Computed properties of Nb2NiCo3 (R-3m)

This crystal was built from Nb2RuCo3 (R-3m; itself made from NbCo2 by substitution) by replacing Ru by Ni.

Method
Structure relaxed by r2SCAN in the program VASP. Also run on that structure: RPA@r2SCAN (VASP). Relaxed separately: PBEsol (VASP) and the machine-learned potential MACE-MPA-0.

Computing times, on virtual CPUs of a shared Intel Xeon server
Method | k-points | One run
r2SCAN (VASP) | 9×9×9 | not given
r2SCAN (GPAW) | 9×9×9 | 4 min on 8 CPUs
PBEsol (VASP) | 9×9×9 | not given
mBEEF (VASP) | 9×9×9 | not given
RPA@r2SCAN (VASP) | n/a | not given
MACE-MPA-0 | n/a | under 1 s on 1 CPU
One run is the wall time to compute the 6-atom cell from scratch, at fixed geometry with those k-points, plus any analysis of its bands, orbitals and charges, which differs between methods. The RPA's time for a cell covers about twenty starts of its program, on the primitive cell and several k-meshes, which count as one run.

The properties listed below are for a state with no moment on Co or Ni. The RPA's numerical error is about 5 meV per atom in a crystal with a clear gap and 15 in one without, or at times three times that, so it doesn't resolve smaller differences. Its formation energies count from magnetic elements whose own energies can be 0.1 to 0.2 eV per atom off. The density of states is a broadened average over interpolated bands, and can be 20% or more from the value at the Fermi level itself.

Properties
Property | r2SCAN | PBEsol | RPA@r2SCAN | MACE-MPA-0
Formation energy (eV/atom) | −0.042 | −0.200 | −0.126 | −0.167
Volume per atom (Å³) | 12.45 | 12.26 | n/a | 12.85
Bulk modulus (GPa) | n/a | n/a | n/a | 235
Density of states at E_F (states/eV per atom) | 1.33 | 1.44 | n/a | n/a

It has no band gap in r2SCAN, and the states at the Fermi level are mainly Co d and Nb d.

Stability
At 0 K, MACE-MPA-0 finds no imaginary vibration in a supercell of 48 atoms.

Structure
data_Nb2NiCo3
_symmetry_space_group_name_H-M 'R-3m'
_symmetry_Int_Tables_number 166
_cell_length_a 4.748
_cell_length_b 4.748
_cell_length_c 11.478
_cell_angle_alpha 90
_cell_angle_beta 90
_cell_angle_gamma 120
loop_
_atom_site_label
_atom_site_fract_x
_atom_site_fract_y
_atom_site_fract_z
Co1 0 0.5 0.5
Nb1 0 0 0.3742
Ni1 0 0 0